Relaxed structures from a DFT study of interstitial Ag in MoS2 (P63/mmc)

They can include metastable forms and reference structures, such as a clean host or a free molecule. Learned potentials proposed many of the starting structures, and made any amorphous part.

A periodic cell (AgMo18S36, charge +1), relaxed in r2SCAN+rVV10:
55
Lattice="9.5196 0 0 4.7598 8.2442 0 0 0 12.4361" pbc="T T T"
Ag 14.268 8.238 -0.001
S 1.61 0.936 1.708
S 4.763 0.93 1.658
S 7.907 0.942 1.712
S 3.182 3.667 1.659
S 6.343 3.667 1.659
S 9.521 3.663 1.653
S 4.764 6.381 1.713
S 7.928 6.422 1.653
S 11.116 6.422 1.652
Mo 3.188 1.844 3.227
Mo 6.325 1.844 3.232
Mo 9.517 1.845 3.24
Mo 4.758 4.559 3.232
Mo 7.931 4.582 3.206
Mo 11.106 4.582 3.204
Mo 6.353 7.324 3.239
Mo 9.518 7.332 3.203
Mo 12.682 7.324 3.238
S 1.598 0.926 4.78
S 4.759 0.914 4.775
S 7.925 0.925 4.782
S 3.167 3.67 4.776
S 6.357 3.673 4.779
S 9.522 3.683 4.766
S 4.761 6.406 4.782
S 7.947 6.412 4.766
S 11.096 6.411 4.765
S 9.519 1.839 7.647
S 6.354 7.319 7.647
S 12.681 7.318 7.649
S 3.184 1.835 7.664
S 6.332 1.833 7.663
S 4.757 4.562 7.663
S 7.923 4.571 7.652
S 11.111 4.574 7.654
S 9.519 7.33 7.654
Mo 1.598 0.92 9.191
Mo 4.761 0.912 9.226
Mo 7.926 0.92 9.189
Mo 3.173 3.663 9.225
Mo 6.348 3.662 9.223
Mo 9.522 3.684 9.198
Mo 4.762 6.4 9.19
Mo 7.953 6.401 9.199
Mo 11.09 6.401 9.202
S 9.517 1.86 10.717
S 6.371 7.306 10.719
S 12.667 7.309 10.718
S 3.164 1.823 10.777
S 6.352 1.823 10.776
S 4.758 4.582 10.776
S 7.936 4.577 10.771
S 11.098 4.577 10.771
S 9.516 7.315 10.771

A periodic cell (AgMo18S36, charge -1), relaxed in r2SCAN+rVV10:
55
Lattice="9.5196 0 0 4.7598 8.2442 0 0 0 12.4361" pbc="T T T"
Ag 14.271 8.241 -0.001
S 1.617 0.936 1.696
S 4.768 0.937 1.66
S 7.911 0.931 1.703
S 3.195 3.664 1.665
S 6.33 3.661 1.673
S 9.519 3.661 1.654
S 4.757 6.396 1.696
S 7.928 6.417 1.659
S 11.105 6.416 1.661
Mo 3.198 1.846 3.247
Mo 9.52 1.84 3.236
Mo 7.926 4.572 3.211
Mo 11.111 4.563 3.208
Mo 6.35 7.332 3.238
Mo 9.507 7.348 3.211
Mo 12.684 7.328 3.243
Mo 6.331 1.841 3.254
Mo 4.758 4.577 3.258
S 1.593 0.927 4.791
S 4.762 0.914 4.794
S 7.936 0.922 4.797
S 3.175 3.673 4.795
S 6.348 3.673 4.792
S 9.521 3.677 4.765
S 4.764 6.425 4.798
S 7.945 6.406 4.77
S 11.084 6.402 4.768
S 9.516 1.82 7.631
S 7.931 4.571 7.638
S 11.103 4.57 7.635
S 6.343 7.322 7.632
S 9.516 7.33 7.636
S 12.686 7.318 7.638
S 3.195 1.843 7.662
S 6.334 1.839 7.659
S 4.759 4.568 7.664
Mo 1.595 0.916 9.186
Mo 4.772 0.897 9.218
Mo 7.929 0.912 9.191
Mo 3.168 3.682 9.221
Mo 6.353 3.672 9.219
Mo 9.522 3.666 9.172
Mo 4.759 6.404 9.193
Mo 7.947 6.404 9.176
Mo 11.081 6.398 9.181
S 9.523 1.846 10.734
S 6.367 7.316 10.728
S 12.661 7.308 10.73
S 3.175 1.828 10.768
S 6.352 1.828 10.77
S 4.76 4.584 10.775
S 7.949 4.583 10.757
S 11.085 4.58 10.765
S 9.512 7.307 10.77

A periodic cell (AgMo18S36, atomic moments summing to 0.8 μB), relaxed in r2SCAN+rVV10:
55
Lattice="9.5196 0 0 4.7598 8.2442 0 0 0 12.4361" pbc="T T T"
S 1.614 0.936 1.702
S 4.766 0.933 1.659
S 7.91 0.935 1.707
S 3.187 3.666 1.661
S 6.337 3.664 1.665
S 9.52 3.662 1.653
S 4.76 6.389 1.704
S 7.927 6.419 1.655
S 11.11 6.419 1.656
Mo 3.193 1.845 3.237
Mo 6.329 1.843 3.243
Mo 9.519 1.842 3.237
Mo 4.758 4.567 3.245
Mo 7.929 4.578 3.208
Mo 11.108 4.573 3.206
Mo 6.352 7.329 3.238
Mo 9.513 7.338 3.207
Mo 12.682 7.326 3.24
S 1.596 0.926 4.785
S 4.761 0.914 4.783
S 7.931 0.924 4.789
S 3.171 3.672 4.784
S 6.353 3.673 4.784
S 9.521 3.68 4.765
S 4.762 6.415 4.789
S 7.946 6.409 4.767
S 11.09 6.406 4.766
S 9.517 1.83 7.64
S 7.926 4.571 7.646
S 11.108 4.572 7.645
S 6.349 7.321 7.641
S 9.517 7.331 7.647
S 12.683 7.318 7.644
S 3.189 1.838 7.664
S 6.333 1.836 7.662
S 4.758 4.565 7.664
Mo 1.597 0.918 9.189
Mo 4.766 0.906 9.223
Mo 7.927 0.916 9.191
Mo 3.172 3.671 9.224
Mo 6.35 3.666 9.222
Mo 9.521 3.677 9.185
Mo 4.761 6.402 9.192
Mo 7.95 6.402 9.187
Mo 11.086 6.399 9.192
S 9.52 1.854 10.726
S 6.369 7.31 10.724
S 12.664 7.308 10.725
S 3.169 1.825 10.774
S 6.352 1.825 10.774
S 4.759 4.583 10.776
S 7.942 4.58 10.765
S 11.092 4.578 10.768
S 9.514 7.311 10.77
Ag 14.272 8.24 12.433

A periodic cell (AgMo18S36, charge +1), relaxed in r2SCAN+rVV10:
55
Lattice="9.5196 0 0 4.7598 8.2442 0 0 0 12.4361" pbc="T T T"
Ag 1.658 2.781 0.028
S 1.635 0.858 1.708
S 4.807 0.902 1.652
S 7.991 0.897 1.655
S 3.285 3.675 1.717
S 6.402 3.655 1.671
S 9.524 3.656 1.716
S 4.825 6.389 1.669
S 7.979 6.388 1.664
S 11.161 6.381 1.651
Mo 3.234 1.805 3.236
Mo 6.396 1.808 3.208
Mo 9.558 1.8 3.24
Mo 4.836 4.572 3.246
Mo 7.963 4.567 3.242
Mo 11.157 4.564 3.234
Mo 6.398 7.287 3.237
Mo 9.57 7.303 3.205
Mo 12.742 7.302 3.207
S 1.642 0.889 4.783
S 4.822 0.887 4.763
S 7.972 0.885 4.766
S 3.234 3.648 4.783
S 6.405 3.632 4.788
S 9.567 3.645 4.783
S 4.808 6.403 4.785
S 7.999 6.4 4.782
S 11.158 6.397 4.762
S 3.198 1.836 7.703
S 9.527 1.835 7.706
S 6.369 1.851 7.709
S 4.787 4.593 7.724
S 7.937 4.594 7.723
S 11.123 4.596 7.703
S 6.362 7.322 7.722
S 9.529 7.331 7.703
S 12.721 7.335 7.71
Mo 1.605 0.915 9.247
Mo 4.802 0.915 9.247
Mo 3.202 3.68 9.249
Mo 9.53 3.68 9.248
Mo 11.127 6.446 9.249
Mo 7.938 0.918 9.257
Mo 6.365 3.676 9.284
Mo 4.78 6.421 9.283
Mo 7.955 6.424 9.279
S 3.225 1.804 10.766
S 6.362 1.831 10.825
S 9.508 1.821 10.783
S 4.767 4.582 10.837
S 7.957 4.585 10.834
S 11.112 4.633 10.77
S 6.364 7.343 10.833
S 9.545 7.34 10.821
S 12.702 7.338 10.825

A periodic cell (AgMo38S76, charge -1), relaxed in r2SCAN+rVV10:
115
Lattice="-11.1062 -8.2442 0 1.5866 -13.7404 0 -3.1732 -5.4962 12.4361" pbc="T T T"
Ag -0.004 -0.001 0
S -9.519 -18.34 1.618
S -6.339 -18.322 1.607
S -7.933 -15.577 1.588
S -4.745 -15.555 1.589
S -1.564 -15.553 1.621
S -9.527 -12.82 1.605
S -6.354 -12.81 1.59
S -3.17 -12.805 1.607
S -7.951 -10.059 1.62
S -4.772 -10.063 1.595
S -1.594 -10.079 1.607
S -6.351 -7.315 1.606
S -3.173 -7.321 1.583
S 0 -7.338 1.598
S -4.748 -4.567 1.595
S -1.573 -4.575 1.613
S -7.905 -21.051 1.686
S -0.025 -12.803 1.683
S -11.102 -10.099 1.69
Mo -4.752 -17.388 3.149
Mo -6.343 -14.647 3.14
Mo -9.517 -20.139 3.22
Mo -6.32 -20.13 3.205
Mo -7.926 -17.404 3.159
Mo -9.515 -14.654 3.152
Mo -3.17 -14.636 3.161
Mo -0.002 -14.647 3.224
Mo -11.1 -11.934 3.21
Mo -7.938 -11.904 3.162
Mo -4.768 -11.898 3.152
Mo -1.613 -11.883 3.208
Mo -9.509 -9.153 3.225
Mo -0.005 -9.164 3.163
Mo -6.35 -9.145 3.164
Mo -3.178 -9.143 3.151
Mo -4.751 -6.402 3.151
Mo -1.589 -6.414 3.153
Mo -3.165 -3.658 3.164
S -9.515 -18.291 4.733
S -6.33 -18.288 4.728
S -3.171 -18.312 4.705
S -11.105 -15.572 4.706
S -7.925 -15.568 4.703
S -4.761 -15.558 4.702
S -1.609 -15.576 4.734
S -9.502 -12.846 4.732
S -6.347 -12.825 4.704
S -3.203 -12.814 4.73
S -7.91 -10.086 4.737
S -4.763 -10.07 4.708
S -1.604 -10.045 4.732
S -6.32 -7.322 4.732
S -3.173 -7.32 4.71
S -1.597 -4.601 4.728
S -7.914 -21.049 4.772
S -0.015 -12.803 4.774
S -11.104 -10.089 4.773
S -11.096 -22.88 7.708
S -9.52 -20.161 7.726
S -6.373 -20.158 7.703
S -11.089 -17.436 7.704
S -7.93 -17.411 7.728
S -4.783 -17.395 7.698
S -1.589 -17.391 7.663
S -12.678 -14.678 7.662
S -9.49 -14.667 7.706
S -6.346 -14.655 7.732
S -3.19 -14.635 7.704
S -11.084 -11.905 7.702
S -7.932 -11.922 7.733
S -4.768 -11.913 7.733
S -1.589 -11.908 7.73
S -9.522 -9.168 7.731
S -6.363 -9.193 7.707
S -3.178 -9.189 7.703
S -4.779 -6.431 7.663
Mo -3.185 -18.328 9.211
Mo -11.081 -15.598 9.229
Mo -1.593 -15.547 9.226
Mo -12.691 -12.834 9.212
Mo -6.374 -7.351 9.23
Mo -3.177 -7.342 9.215
Mo -9.528 -23.822 9.272
Mo -11.104 -21.067 9.283
Mo -7.942 -21.078 9.284
Mo -12.688 -18.317 9.273
Mo -9.515 -18.337 9.285
Mo -6.343 -18.335 9.271
Mo -7.926 -15.582 9.284
Mo -4.756 -15.576 9.274
Mo -9.523 -12.845 9.275
Mo -6.35 -12.833 9.296
Mo -3.178 -12.826 9.284
Mo -7.941 -10.092 9.287
Mo -4.767 -10.076 9.276
S -1.591 -17.381 10.746
S -4.789 -6.43 10.749
S -11.12 -22.906 10.824
S -7.945 -22.913 10.84
S -6.343 -20.166 10.829
S -12.693 -20.143 10.839
S -11.099 -17.401 10.829
S -7.921 -17.418 10.841
S -4.742 -17.422 10.816
S -12.669 -14.677 10.754
S -9.523 -14.675 10.829
S -6.339 -14.67 10.846
S -3.166 -14.66 10.831
S -11.129 -11.927 10.815
S -7.948 -11.925 10.847
S -4.76 -11.903 10.848
S -6.354 -9.159 10.829
S -3.175 -9.141 10.818
S -9.52 -20.16 10.853

A periodic cell (AgMo38S76, atomic moments summing to 0.8 μB), relaxed in r2SCAN+rVV10:
115
Lattice="-11.1062 -8.2442 0 1.5866 -13.7404 0 -3.1732 -5.4962 12.4361" pbc="T T T"
Ag -0.004 -0.002 0
S -9.518 -18.34 1.62
S -6.338 -18.321 1.609
S -7.932 -15.58 1.591
S -4.748 -15.559 1.591
S -1.567 -15.556 1.62
S -9.527 -12.826 1.608
S -6.356 -12.814 1.593
S -3.174 -12.809 1.61
S -7.952 -10.063 1.62
S -4.772 -10.067 1.597
S -1.594 -10.078 1.609
S -6.349 -7.318 1.609
S -3.173 -7.324 1.587
S 0 -7.339 1.598
S -4.749 -4.57 1.596
S -1.577 -4.58 1.612
S -7.904 -21.05 1.692
S -0.029 -12.802 1.691
S -11.104 -10.107 1.695
Mo -6.344 -14.65 3.144
Mo -9.517 -20.137 3.225
Mo -6.317 -20.13 3.204
Mo -7.926 -17.403 3.161
Mo -4.752 -17.39 3.151
Mo -9.514 -14.659 3.154
Mo -0.006 -14.653 3.226
Mo -3.171 -14.641 3.162
Mo -11.102 -11.939 3.207
Mo -7.937 -11.906 3.163
Mo -4.768 -11.901 3.154
Mo -1.616 -11.883 3.206
Mo -9.508 -9.159 3.227
Mo -6.349 -9.151 3.164
Mo -0.001 -9.162 3.164
Mo -3.177 -9.147 3.153
Mo -4.751 -6.405 3.152
Mo -1.588 -6.415 3.154
Mo -3.167 -3.659 3.163
S -9.516 -18.294 4.738
S -6.332 -18.292 4.731
S -3.172 -18.315 4.708
S -11.105 -15.574 4.71
S -7.925 -15.571 4.709
S -4.762 -15.562 4.708
S -1.609 -15.578 4.737
S -9.505 -12.847 4.733
S -6.35 -12.827 4.709
S -3.203 -12.817 4.733
S -7.914 -10.088 4.74
S -4.764 -10.072 4.711
S -1.602 -10.049 4.733
S -6.322 -7.325 4.732
S -3.174 -7.324 4.711
S -1.599 -4.601 4.73
S -7.914 -21.053 4.771
S -0.018 -12.807 4.772
S -11.106 -10.094 4.771
S -11.095 -22.88 7.706
S -9.519 -20.157 7.725
S -6.371 -20.155 7.703
S -11.091 -17.432 7.703
S -7.93 -17.408 7.725
S -4.779 -17.393 7.695
S -1.587 -17.387 7.665
S -12.675 -14.674 7.664
S -9.491 -14.664 7.704
S -6.343 -14.654 7.727
S -3.188 -14.634 7.703
S -11.084 -11.903 7.699
S -7.931 -11.92 7.728
S -4.768 -11.911 7.727
S -1.589 -11.907 7.726
S -9.521 -9.166 7.728
S -6.362 -9.189 7.704
S -3.177 -9.187 7.698
S -4.779 -6.428 7.665
Mo -3.185 -18.322 9.209
Mo -11.077 -15.598 9.23
Mo -1.591 -15.542 9.23
Mo -12.687 -12.828 9.21
Mo -6.377 -7.351 9.231
Mo -3.176 -7.344 9.211
Mo -9.526 -23.822 9.272
Mo -11.105 -21.066 9.282
Mo -7.942 -21.076 9.283
Mo -12.692 -18.319 9.272
Mo -9.516 -18.334 9.283
Mo -6.344 -18.33 9.271
Mo -7.925 -15.58 9.282
Mo -4.756 -15.575 9.273
Mo -9.522 -12.84 9.274
Mo -6.349 -12.831 9.292
Mo -3.179 -12.822 9.282
Mo -7.941 -10.091 9.284
Mo -4.767 -10.078 9.274
S -1.589 -17.375 10.742
S -12.664 -14.678 10.746
S -4.79 -6.432 10.742
S -11.116 -22.901 10.824
S -7.944 -22.911 10.839
S -9.52 -20.157 10.849
S -6.344 -20.163 10.826
S -12.694 -20.142 10.838
S -11.099 -17.403 10.827
S -7.921 -17.414 10.838
S -4.741 -17.418 10.815
S -9.519 -14.672 10.826
S -6.337 -14.667 10.843
S -3.166 -14.655 10.828
S -11.126 -11.924 10.816
S -7.945 -11.921 10.845
S -4.761 -11.901 10.845
S -6.355 -9.16 10.827
S -3.175 -9.141 10.816

A periodic cell (AgMo38S76, charge +1), relaxed in r2SCAN+rVV10:
115
Lattice="-11.1062 -8.2442 0 1.5866 -13.7404 0 -3.1732 -5.4962 12.4361" pbc="T T T"
S -9.517 -18.339 1.616
S -6.337 -18.319 1.604
S -7.931 -15.58 1.586
S -4.748 -15.561 1.586
S -1.566 -15.556 1.616
S -9.524 -12.826 1.605
S -6.356 -12.814 1.587
S -3.174 -12.811 1.605
S -7.952 -10.062 1.616
S -4.77 -10.067 1.591
S -1.591 -10.076 1.605
S -6.346 -7.317 1.605
S -3.172 -7.324 1.585
S 0.003 -7.336 1.591
S -4.748 -4.569 1.591
S -1.579 -4.579 1.606
S -7.901 -21.047 1.689
S -0.03 -12.801 1.691
S -11.105 -10.109 1.691
Mo -4.751 -17.392 3.146
Mo -9.514 -14.663 3.146
Mo -6.345 -14.652 3.137
Mo -4.77 -11.902 3.147
Mo -3.178 -9.151 3.147
Mo -4.751 -6.406 3.147
Mo -1.587 -6.417 3.147
Mo -9.518 -20.136 3.217
Mo -6.315 -20.131 3.191
Mo -7.927 -17.403 3.155
Mo -0.01 -14.658 3.218
Mo -3.172 -14.646 3.156
Mo -11.104 -11.941 3.192
Mo -7.936 -11.907 3.156
Mo -1.617 -11.886 3.192
Mo -9.508 -9.163 3.218
Mo -6.348 -9.153 3.158
Mo 0 -9.16 3.158
Mo -3.168 -3.659 3.158
S -9.515 -18.292 4.731
S -6.329 -18.291 4.719
S -3.171 -18.315 4.702
S -11.103 -15.571 4.702
S -7.923 -15.568 4.699
S -4.763 -15.562 4.698
S -1.608 -15.577 4.731
S -9.504 -12.848 4.721
S -6.348 -12.827 4.7
S -3.202 -12.818 4.721
S -7.912 -10.087 4.731
S -4.761 -10.072 4.702
S -1.599 -10.049 4.721
S -6.319 -7.324 4.72
S -3.172 -7.324 4.701
S -1.598 -4.6 4.721
S -7.909 -21.052 4.756
S -0.021 -12.806 4.757
S -11.105 -10.098 4.757
S -11.094 -22.88 7.709
S -9.52 -20.155 7.729
S -6.373 -20.156 7.709
S -11.092 -17.431 7.709
S -7.931 -17.408 7.728
S -4.78 -17.393 7.699
S -1.587 -17.382 7.673
S -12.67 -14.674 7.673
S -9.49 -14.662 7.71
S -6.344 -14.653 7.731
S -3.188 -14.633 7.71
S -11.084 -11.903 7.7
S -7.929 -11.918 7.731
S -4.769 -11.912 7.731
S -1.589 -11.909 7.728
S -9.521 -9.165 7.728
S -6.363 -9.189 7.71
S -3.177 -9.188 7.7
S -4.782 -6.428 7.673
Mo -3.184 -18.317 9.213
Mo -11.075 -15.593 9.239
Mo -1.587 -15.539 9.239
Mo -12.682 -12.822 9.213
Mo -6.377 -7.349 9.239
Mo -3.174 -7.343 9.213
Mo -9.524 -23.821 9.272
Mo -11.105 -21.064 9.283
Mo -7.941 -21.074 9.283
Mo -12.692 -18.319 9.273
Mo -9.514 -18.328 9.283
Mo -6.344 -18.327 9.272
Mo -7.922 -15.578 9.284
Mo -4.756 -15.573 9.274
Mo -9.519 -12.833 9.274
Mo -6.347 -12.828 9.293
Mo -3.178 -12.817 9.284
Mo -7.941 -10.088 9.284
Mo -4.765 -10.077 9.275
S -1.587 -17.372 10.74
S -12.662 -14.678 10.741
S -4.791 -6.433 10.74
S -11.113 -22.901 10.825
S -7.944 -22.911 10.839
S -9.52 -20.156 10.845
S -6.346 -20.163 10.825
S -12.695 -20.143 10.839
S -11.101 -17.404 10.825
S -7.922 -17.413 10.839
S -4.74 -17.418 10.814
S -9.518 -14.669 10.826
S -6.336 -14.665 10.844
S -3.168 -14.654 10.826
S -11.126 -11.924 10.814
S -7.944 -11.918 10.844
S -4.761 -11.9 10.844
S -6.356 -9.161 10.826
S -3.175 -9.141 10.815
Ag -3.177 -5.498 12.434

A periodic cell (AgMo38S76, charge +1), relaxed in r2SCAN+rVV10:
115
Lattice="-11.1062 -8.2442 0 1.5866 -13.7404 0 -3.1732 -5.4962 12.4361" pbc="T T T"
Ag -7.917 -19.215 0
S -7.916 -15.607 1.621
S -4.733 -15.589 1.608
S -1.561 -15.581 1.595
S -9.502 -12.852 1.594
S -6.327 -12.852 1.59
S -3.147 -12.832 1.591
S 0.032 -12.827 1.617
S -11.085 -10.097 1.606
S -7.921 -10.1 1.606
S -4.753 -10.086 1.59
S -1.576 -10.081 1.609
S -6.348 -7.334 1.617
S -3.168 -7.337 1.596
S 0.008 -7.345 1.609
S -4.742 -4.587 1.609
S -1.571 -4.594 1.589
S -7.918 -21.118 1.688
S -9.541 -18.315 1.694
S -6.296 -18.317 1.693
Mo -7.911 -11.933 3.15
Mo -4.743 -11.922 3.144
Mo -9.514 -20.171 3.219
Mo -6.32 -20.173 3.219
Mo -7.916 -17.406 3.22
Mo -4.711 -17.399 3.195
Mo -9.503 -14.674 3.162
Mo -6.324 -14.674 3.161
Mo -3.149 -14.661 3.152
Mo 0.022 -14.668 3.161
Mo -11.089 -11.93 3.151
Mo -1.57 -11.915 3.161
Mo -9.502 -9.209 3.19
Mo -6.334 -9.177 3.159
Mo -3.168 -9.172 3.153
Mo -0.016 -9.154 3.196
Mo -4.746 -6.422 3.163
Mo -1.576 -6.42 3.153
Mo -3.148 -3.675 3.153
S -3.133 -18.335 4.728
S -11.104 -15.564 4.728
S -7.915 -15.567 4.736
S -4.729 -15.564 4.727
S -1.568 -15.585 4.708
S -9.501 -12.843 4.708
S -6.323 -12.841 4.706
S -3.161 -12.832 4.706
S -0.004 -12.847 4.734
S -11.1 -10.113 4.724
S -7.905 -10.117 4.723
S -4.749 -10.098 4.707
S -1.6 -10.088 4.728
S -6.315 -7.357 4.735
S -3.161 -7.342 4.71
S -1.57 -4.595 4.708
S -7.917 -21.108 4.757
S -9.525 -18.322 4.76
S -6.311 -18.325 4.759
S -11.125 -22.863 7.677
S -9.526 -20.117 7.71
S -6.366 -20.141 7.729
S -11.127 -17.387 7.726
S -7.95 -17.391 7.728
S -4.801 -17.392 7.711
S -1.627 -17.402 7.677
S -12.715 -14.664 7.699
S -9.524 -14.665 7.708
S -6.361 -14.643 7.727
S -3.209 -14.63 7.7
S -11.104 -11.908 7.675
S -7.922 -11.896 7.707
S -4.774 -11.888 7.728
S -1.618 -11.869 7.709
S -6.362 -9.153 7.73
S -9.518 -9.139 7.701
S -3.201 -9.145 7.729
S -4.795 -6.42 7.712
Mo -9.528 -23.8 9.216
Mo -11.126 -21.019 9.241
Mo -3.222 -18.325 9.245
Mo -1.617 -15.553 9.216
Mo -12.713 -12.825 9.215
Mo -9.506 -12.831 9.239
Mo -7.957 -21.057 9.274
Mo -12.718 -18.297 9.283
Mo -9.538 -18.3 9.283
Mo -6.373 -18.311 9.286
Mo -11.125 -15.556 9.273
Mo -7.946 -15.566 9.283
Mo -4.776 -15.563 9.274
Mo -6.355 -12.814 9.283
Mo -3.188 -12.809 9.274
Mo -7.953 -10.07 9.275
Mo -4.78 -10.064 9.292
Mo -6.374 -7.325 9.287
Mo -3.198 -7.313 9.276
S -11.127 -22.848 10.743
S -1.635 -17.408 10.747
S -11.09 -11.918 10.741
S -7.968 -22.899 10.815
S -12.707 -20.129 10.827
S -9.545 -20.133 10.828
S -6.376 -20.145 10.843
S -11.127 -17.378 10.84
S -7.953 -17.391 10.848
S -4.78 -17.397 10.83
S -3.174 -14.651 10.818
S -12.712 -14.622 10.818
S -9.531 -14.641 10.826
S -6.355 -14.647 10.84
S -7.947 -11.905 10.827
S -4.768 -11.9 10.844
S -6.375 -9.155 10.847
S -3.194 -9.135 10.845
S -4.788 -6.398 10.831

A periodic cell (AgMo18S36, charge +1), relaxed in r2SCAN+rVV10:
55
Lattice="9.5196 0 0 4.7598 8.2442 0 0 0 12.4361" pbc="T T T"
S 1.581 0.908 1.391
S 4.73 0.904 1.393
S 7.912 0.885 1.417
S 3.152 3.635 1.393
S 6.331 3.646 1.39
S 9.493 3.646 1.389
S 4.731 6.399 1.415
S 7.911 6.388 1.387
S 11.096 6.399 1.415
Mo 6.305 1.822 2.942
Mo 9.517 1.82 2.94
Mo 4.74 4.535 2.941
Mo 11.08 4.534 2.939
Mo 6.346 7.32 2.937
Mo 9.474 7.317 2.938
Mo 3.152 1.813 2.963
Mo 7.909 4.557 2.955
Mo 12.669 7.303 2.977
S 1.571 0.9 4.511
S 4.739 0.898 4.513
S 7.917 1.022 4.481
S 3.155 3.645 4.513
S 6.325 3.642 4.51
S 9.503 3.641 4.508
S 4.86 6.33 4.477
S 10.97 6.328 4.48
S 7.913 6.399 4.507
Ag 12.688 7.29 5.88
S 3.145 1.829 7.853
S 6.332 1.822 7.87
S 9.473 1.819 7.871
S 4.732 4.593 7.872
S 7.9 4.573 7.852
S 11.074 4.593 7.871
S 6.299 7.313 7.872
S 9.505 7.312 7.871
S 12.66 7.324 8.1
Mo 1.559 0.914 9.413
Mo 4.738 0.912 9.414
Mo 3.147 3.668 9.415
Mo 6.314 3.659 9.413
Mo 9.496 3.66 9.41
Mo 7.906 6.414 9.409
Mo 7.906 0.96 9.484
Mo 4.771 6.389 9.486
Mo 11.04 6.388 9.486
S 3.146 1.828 10.955
S 6.292 1.845 10.991
S 9.517 1.846 10.989
S 4.735 4.545 10.992
S 11.069 4.544 10.989
S 7.903 4.574 10.955
S 6.348 7.336 10.989
S 9.46 7.332 10.989
S 12.663 7.324 11.024

A periodic cell (AgMo18S36, charge +1), relaxed in r2SCAN+rVV10:
55
Lattice="9.5196 0 0 4.7598 8.2442 0 0 0 12.4361" pbc="T T T"
S 1.598 0.94 1.389
S 4.785 0.93 1.394
S 7.926 0.93 1.395
S 3.185 3.694 1.401
S 6.355 3.685 1.375
S 9.527 3.696 1.399
S 11.117 6.42 1.419
S 4.781 6.468 1.394
S 7.937 6.465 1.393
Mo 3.195 1.83 2.931
Mo 9.514 1.83 2.928
Mo 4.799 4.628 2.92
Mo 7.906 4.626 2.919
Mo 6.353 1.855 2.954
Mo 11.113 4.588 2.959
Mo 6.357 7.368 2.963
Mo 9.522 7.351 2.954
Mo 12.707 7.351 2.954
S 3.328 3.634 4.444
S 9.387 3.631 4.442
S 4.777 0.933 4.511
S 7.942 0.937 4.509
S 1.598 0.963 4.505
S 6.357 3.707 4.495
S 4.781 6.444 4.509
S 7.938 6.443 4.511
S 11.118 6.481 4.501
Ag 11.117 4.235 5.918
S 3.147 1.893 7.847
S 6.32 1.865 7.826
S 9.498 1.895 7.847
S 4.718 4.602 7.848
S 7.927 4.601 7.848
S 6.324 7.364 7.827
S 9.509 7.36 7.842
S 12.656 7.359 7.844
S 11.081 4.646 8.095
Mo 1.567 0.961 9.387
Mo 4.731 0.952 9.383
Mo 7.919 0.954 9.382
Mo 6.326 3.704 9.384
Mo 4.739 6.449 9.385
Mo 7.917 6.447 9.386
Mo 3.19 3.687 9.47
Mo 9.464 3.687 9.47
Mo 11.086 6.511 9.464
S 6.322 1.863 10.924
S 6.326 7.363 10.924
S 3.154 1.836 10.964
S 9.49 1.836 10.963
S 4.771 4.629 10.964
S 7.878 4.625 10.963
S 11.085 4.626 11.007
S 9.467 7.386 10.963
S 12.702 7.387 10.963

A periodic cell (AgMo18S36, charge +1), relaxed in HSE06:
55
Lattice="9.5196 0 0 4.7598 8.2442 0 0 0 12.4361" pbc="T T T"
S 1.608 0.934 1.731
S 4.763 0.929 1.686
S 7.909 0.938 1.734
S 3.182 3.667 1.686
S 6.342 3.666 1.686
S 9.52 3.662 1.68
S 4.762 6.384 1.735
S 7.927 6.421 1.68
S 11.114 6.421 1.68
Mo 3.184 1.841 3.228
Mo 6.328 1.842 3.233
Mo 9.516 1.844 3.243
Mo 4.757 4.562 3.234
Mo 7.931 4.581 3.211
Mo 11.104 4.58 3.21
Mo 6.352 7.323 3.243
Mo 9.516 7.33 3.209
Mo 12.68 7.323 3.243
S 9.521 3.681 4.749
S 7.946 6.411 4.749
S 11.094 6.409 4.748
S 1.597 0.925 4.763
S 4.759 0.914 4.756
S 7.925 0.924 4.764
S 3.168 3.669 4.757
S 6.355 3.672 4.76
S 4.76 6.406 4.765
S 3.186 1.835 7.681
S 6.333 1.834 7.68
S 9.52 1.839 7.665
S 4.758 4.563 7.68
S 7.924 4.572 7.67
S 11.111 4.575 7.673
S 6.355 7.32 7.665
S 9.519 7.33 7.673
S 12.682 7.319 7.667
Mo 1.6 0.921 9.187
Mo 4.763 0.914 9.22
Mo 7.927 0.921 9.186
Mo 3.176 3.664 9.22
Mo 6.349 3.663 9.218
Mo 9.522 3.682 9.196
Mo 4.764 6.401 9.186
Mo 7.951 6.402 9.197
Mo 11.094 6.403 9.2
S 3.165 1.823 10.749
S 6.353 1.823 10.749
S 9.518 1.858 10.695
S 4.759 4.583 10.749
S 7.937 4.578 10.744
S 11.098 4.578 10.744
S 6.37 7.308 10.696
S 9.517 7.315 10.744
S 12.67 7.31 10.697
Ag 14.27 8.24 12.434

A periodic cell (AgMo18S36, net moment 1 μB), relaxed in HSE06:
55
Lattice="9.5196 0 0 4.7598 8.2442 0 0 0 12.4361" pbc="T T T"
S 1.611 0.934 1.725
S 4.765 0.934 1.687
S 7.91 0.933 1.73
S 3.187 3.666 1.688
S 6.336 3.663 1.693
S 9.519 3.661 1.682
S 4.758 6.391 1.728
S 7.926 6.418 1.684
S 11.109 6.418 1.685
Mo 3.19 1.843 3.239
Mo 6.329 1.844 3.245
Mo 9.517 1.841 3.241
Mo 4.758 4.564 3.247
Mo 7.929 4.577 3.213
Mo 11.105 4.571 3.212
Mo 6.351 7.328 3.243
Mo 9.511 7.338 3.212
Mo 12.68 7.325 3.245
S 9.52 3.678 4.748
S 7.945 6.408 4.75
S 11.089 6.405 4.748
S 1.595 0.926 4.768
S 4.761 0.914 4.765
S 7.929 0.923 4.771
S 3.17 3.671 4.765
S 6.353 3.672 4.767
S 4.761 6.413 4.771
S 3.191 1.839 7.682
S 6.334 1.837 7.68
S 9.518 1.831 7.658
S 4.759 4.566 7.681
S 7.926 4.572 7.663
S 11.108 4.573 7.664
S 6.35 7.321 7.658
S 9.518 7.33 7.665
S 12.684 7.318 7.661
Mo 1.6 0.919 9.185
Mo 4.769 0.906 9.217
Mo 7.928 0.916 9.187
Mo 3.174 3.674 9.218
Mo 6.351 3.667 9.216
Mo 9.521 3.679 9.183
Mo 4.762 6.403 9.188
Mo 7.949 6.401 9.185
Mo 11.088 6.401 9.19
S 3.17 1.826 10.744
S 6.353 1.826 10.746
S 9.521 1.852 10.702
S 4.76 4.584 10.748
S 7.943 4.581 10.737
S 11.092 4.578 10.741
S 6.369 7.312 10.701
S 9.514 7.311 10.743
S 12.667 7.31 10.703
Ag 14.273 8.241 12.433
